Ba2AgPd3Zn4 (C222)

This crystal was derived from BaAg2Zn2 (I4/mmm) by replacing 75% of the Ag by Pd in an ordered pattern.

We optimised the atoms and lattice with plane-wave r2SCAN, keeping the symmetry. For comparison we relaxed it with the hybrid HSE06, PBEsol and the machine-learned potential SevenNet-0.

Computing times, on virtual CPUs of a shared Intel Xeon server
Method | k-points | One run
r2SCAN | 9×9×7 | 5.8 min on 2 CPUs
PBEsol | 9×9×7 | 4.2 min on 1 CPU
r2SCAN+SOC | 9×9×7 | 5.1 min on 4 CPUs
HSE06 | 9×9×7 | 2.2 min on 16 CPUs
SevenNet-0 | n/a | under 1 s on 1 CPU
One run is the wall time to compute the 10-atom cell from scratch, at fixed geometry with those k-points, plus any analysis of its bands, orbitals and charges, which differs between methods.

HSE06 tends to make a metal's bands too wide and its moments too large, so a GGA is often nearer to measurement. The density of states is a broadened average over interpolated bands, and can be 20% or more from the value at the Fermi level itself. The k-mesh alone changes the proportions of a cell here by 3.4%, so axial ratios and single lattice constants are uncertain by about that much.

The crystal is orthorhombic (C222). Its primitive cell in extended XYZ format, in Å:
10
Lattice="-2.2799 2.2799 5.0735 2.2799 -2.2799 5.0735 4.6513 4.6513 0" pbc="T T T"
Zn -0.006 0.056 3.716
Zn 2.332 2.27 8.789
Zn 0.056 -0.006 6.431
Zn 2.27 2.332 1.358
Pd 0.023 2.303 2.537
Pd 2.303 0.023 2.537
Pd 2.349 4.628 2.537
Ag 4.628 2.349 2.537
Ba 0.018 0.018 0
Ba 2.308 2.308 5.074

Property | r2SCAN | HSE06 | PBEsol | SevenNet-0
Formation energy (eV/atom) | −0.444 | −0.488 | −0.390 | −0.455
Volume per atom (Å³) | 21.52 | 22.25 | 20.73 | 22.64
Bulk modulus (GPa) | 58 | n/a | 63 | n/a
Density of states within 0.4 eV of E_F (states/eV per atom) | 0.41 | 0.36 | 0.44 | n/a
Shear modulus (GPa) | 14 | n/a | 13 | n/a
Debye temperature from elasticity (K) | 163 | n/a | 156 | n/a

It has no band gap in r2SCAN. It has none in HSE06 either.

At 0 K, PBEsol finds no imaginary vibration at the zone centre, though SevenNet-0 finds it unstable, with imaginary vibration at the zone centre (down to 34i cm⁻¹).